Relaxed structures: Pt6SnPb5

Biaxial strain was applied to Pt6SnPb5 in the (0001) plane. Positive strain is tensile. The atoms and the rest of the lattice relaxed, so that the only stress is the imposed one.

Pt6SnPb5 (R32), relaxed in OFR2 (VASP):
{"group": "R32", "cell": {"a": 7.391, "c": 16.456}, "sites": [["Pb", "6c", 0, 0, 0.1679], ["Pb", "9d", 0, 0.6698, 0], ["Pt", "18f", 0.0009, 0.3218, 0.5827], ["Sn", "3b", 0, 0, 0.5]]}

Pt6SnPb5 (R32), relaxed in rev-vdW-DF2 (CP2K):
{"group": "R32", "cell": {"a": 7.563, "c": 16.642}, "sites": [["Pb", "6c", 0, 0, 0.1682], ["Pb", "9d", 0, 0.6699, 0], ["Pt", "18f", 0.001, 0.321, 0.5828], ["Sn", "3b", 0, 0, 0.5]]}

Pt6SnPb5 (R32), -0.75% biaxial strain in the (0001) plane, relaxed in r2SCAN (our DFT code):
{"group": "R32", "cell": {"a": 7.375, "c": 16.62}, "sites": [["Pb", "6c", 0, 0, 0.3321], ["Pb", "9e", 0, 0.6698, 0.5], ["Pt", "18f", 0.0008, 0.3215, 0.0826], ["Sn", "3a", 0, 0, 0]]}

Pt6SnPb5 (R32), -0.75% biaxial strain in the (0001) plane, relaxed in PBEsol (our DFT code):
{"group": "R32", "cell": {"a": 7.336, "c": 16.494}, "sites": [["Pb", "6c", 0, 0, 0.3322], ["Pb", "9e", 0, 0.6698, 0.5], ["Pt", "18f", 0.0007, 0.3223, 0.0827], ["Sn", "3a", 0, 0, 0]]}

Pt6SnPb5 (R32), -0.75% biaxial strain in the (0001) plane, relaxed in r2SCAN+SOC (our DFT code):
{"group": "R32", "cell": {"a": 7.354, "c": 16.593}, "sites": [["Pb", "6c", 0, 0, 0.1684], ["Pb", "9d", 0, 0.669, 0], ["Pt", "18f", 0.0018, 0.3219, 0.5827], ["Sn", "3b", 0, 0, 0.5]]}

Pt6SnPb5 (R32), -0.75% biaxial strain in the (0001) plane, relaxed in OFR2 (VASP):
{"group": "R32", "cell": {"a": 7.336, "c": 16.537}, "sites": [["Pb", "6c", 0, 0, 0.1677], ["Pb", "9d", 0, 0.6698, 0], ["Pt", "18f", 0.0006, 0.3223, 0.5827], ["Sn", "3b", 0, 0, 0.5]]}

Pt6SnPb5 (R32), -0.75% biaxial strain in the (0001) plane, relaxed in rev-vdW-DF2 (CP2K):
{"group": "R32", "cell": {"a": 7.506, "c": 16.721}, "sites": [["Pb", "6c", 0, 0, 0.168], ["Pb", "9d", 0, 0.6699, 0], ["Pt", "18f", 0.0008, 0.3216, 0.5828], ["Sn", "3b", 0, 0, 0.5]]}

Pt6SnPb5 (R32), -1.5% biaxial strain in the (0001) plane, relaxed in r2SCAN (our DFT code):
{"group": "R32", "cell": {"a": 7.319, "c": 16.707}, "sites": [["Pb", "6c", 0, 0, 0.1678], ["Pb", "9d", 0, 0.6699, 0], ["Pt", "18f", 0.0006, 0.3219, 0.5826], ["Sn", "3b", 0, 0, 0.5]]}

Pt6SnPb5 (R32), -1.5% biaxial strain in the (0001) plane, relaxed in PBEsol (our DFT code):
{"group": "R32", "cell": {"a": 7.28, "c": 16.582}, "sites": [["Pb", "6c", 0, 0, 0.1676], ["Pb", "9d", 0, 0.6699, 0], ["Pt", "18f", 0.0004, 0.3227, 0.5827], ["Sn", "3b", 0, 0, 0.5]]}

Pt6SnPb5 (R32), -1.5% biaxial strain in the (0001) plane, relaxed in r2SCAN+SOC (our DFT code):
{"group": "R32", "cell": {"a": 7.299, "c": 16.681}, "sites": [["Pb", "6c", 0, 0, 0.1682], ["Pb", "9d", 0, 0.6691, 0], ["Pt", "18f", 0.0016, 0.3224, 0.5826], ["Sn", "3b", 0, 0, 0.5]]}

Pt6SnPb5 (R32), -1.5% biaxial strain in the (0001) plane, relaxed in OFR2 (VASP):
{"group": "R32", "cell": {"a": 7.28, "c": 16.628}, "sites": [["Pb", "6c", 0, 0, 0.1676], ["Pb", "9d", 0, 0.6699, 0], ["Pt", "18f", 0.0003, 0.3226, 0.5826], ["Sn", "3b", 0, 0, 0.5]]}

Pt6SnPb5 (R32), -1.5% biaxial strain in the (0001) plane, relaxed in rev-vdW-DF2 (CP2K):
{"group": "R32", "cell": {"a": 7.449, "c": 16.807}, "sites": [["Pb", "6c", 0, 0, 0.1678], ["Pb", "9d", 0, 0.6698, 0], ["Pt", "18f", 0.0005, 0.3221, 0.5827], ["Sn", "3b", 0, 0, 0.5]]}

Pt6SnPb5 (R32), -2.25% biaxial strain in the (0001) plane, relaxed in r2SCAN (our DFT code):
{"group": "R32", "cell": {"a": 7.263, "c": 16.807}, "sites": [["Pb", "6c", 0, 0, 0.1676], ["Pb", "9d", 0, 0.67, 0], ["Pt", "18f", 0.0003, 0.3222, 0.5825], ["Sn", "3b", 0, 0, 0.5]]}

Pt6SnPb5 (R32), -2.25% biaxial strain in the (0001) plane, relaxed in PBEsol (our DFT code):
{"group": "R32", "cell": {"a": 7.225, "c": 16.681}, "sites": [["Pb", "6c", 0, 0, 0.3325], ["Pb", "9e", 0, 0.67, 0.5], ["Pt", "18f", 0.0001, 0.3229, 0.0826], ["Sn", "3a", 0, 0, 0]]}

Pt6SnPb5 (R32), -2.25% biaxial strain in the (0001) plane, relaxed in r2SCAN+SOC (our DFT code):
{"group": "R32", "cell": {"a": 7.243, "c": 16.78}, "sites": [["Pb", "6c", 0, 0, 0.3319], ["Pb", "9e", 0, 0.6691, 0.5], ["Pt", "18f", 0.0014, 0.3228, 0.0826], ["Sn", "3a", 0, 0, 0]]}

Pt6SnPb5 (R32), -2.25% biaxial strain in the (0001) plane, relaxed in OFR2 (VASP):
{"group": "R32", "cell": {"a": 7.225, "c": 16.733}, "sites": [["Pb", "6c", 0, 0, 0.1675], ["Pb", "9d", 0, 0.67, 0], ["Pt", "18f", 0.0001, 0.3229, 0.5826], ["Sn", "3b", 0, 0, 0.5]]}

Pt6SnPb5 (R32), -2.25% biaxial strain in the (0001) plane, relaxed in HSE06 (our DFT code):
{"group": "R32", "cell": {"a": 7.227, "c": 16.745}, "sites": [["Pb", "6c", 0, 0, 0.1676], ["Pb", "9d", 0, 0.6696, 0], ["Pt", "18f", 0.0005, 0.323, 0.5826], ["Sn", "3b", 0, 0, 0.5]]}

Pt6SnPb5 (R32), -2.25% biaxial strain in the (0001) plane, relaxed in rev-vdW-DF2 (CP2K):
{"group": "R32", "cell": {"a": 7.392, "c": 16.902}, "sites": [["Pb", "6c", 0, 0, 0.1676], ["Pb", "9d", 0, 0.6698, 0], ["Pt", "18f", 0.0003, 0.3225, 0.5827], ["Sn", "3b", 0, 0, 0.5]]}

Pt6SnPb5 (R32), -2.25% biaxial strain in the (0001) plane, other dimensions held, relaxed in r2SCAN (our DFT code):
{"group": "R32", "cell": {"a": 7.263, "c": 16.541}, "sites": [["Pb", "6c", 0, 0, 0.1677], ["Pb", "9d", 0, 0.6699, 0], ["Pt", "18f", 0.0004, 0.3226, 0.5826], ["Sn", "3b", 0, 0, 0.5]]}

Pt6SnPb5 (R32), -2.25% biaxial strain in the (0001) plane, other dimensions held, relaxed in PBEsol (our DFT code):
{"group": "R32", "cell": {"a": 7.225, "c": 16.415}, "sites": [["Pb", "6c", 0, 0, 0.3325], ["Pb", "9e", 0, 0.6699, 0.5], ["Pt", "18f", 0.0003, 0.3233, 0.0827], ["Sn", "3a", 0, 0, 0]]}

Pt6SnPb5 (R32), -2.25% biaxial strain in the (0001) plane, other dimensions held, relaxed in r2SCAN+SOC (our DFT code):
{"group": "R32", "cell": {"a": 7.243, "c": 16.513}, "sites": [["Pb", "6c", 0, 0, 0.3319], ["Pb", "9e", 0, 0.6691, 0.5], ["Pt", "18f", 0.0014, 0.3232, 0.0827], ["Sn", "3a", 0, 0, 0]]}

Pt6SnPb5 (R32), -2.25% biaxial strain in the (0001) plane, other dimensions held, relaxed in OFR2 (VASP):
{"group": "R32", "cell": {"a": 7.225, "c": 16.457}, "sites": [["Pb", "6c", 0, 0, 0.1675], ["Pb", "9d", 0, 0.6699, 0], ["Pt", "18f", 0.0002, 0.3232, 0.5827], ["Sn", "3b", 0, 0, 0.5]]}

Pt6SnPb5 (R32), -2.25% biaxial strain in the (0001) plane, other dimensions held, relaxed in rev-vdW-DF2 (CP2K):
{"group": "R32", "cell": {"a": 7.392, "c": 16.642}, "sites": [["Pb", "6c", 0, 0, 0.1678], ["Pb", "9d", 0, 0.6697, 0], ["Pt", "18f", 0.0006, 0.3229, 0.5828], ["Sn", "3b", 0, 0, 0.5]]}
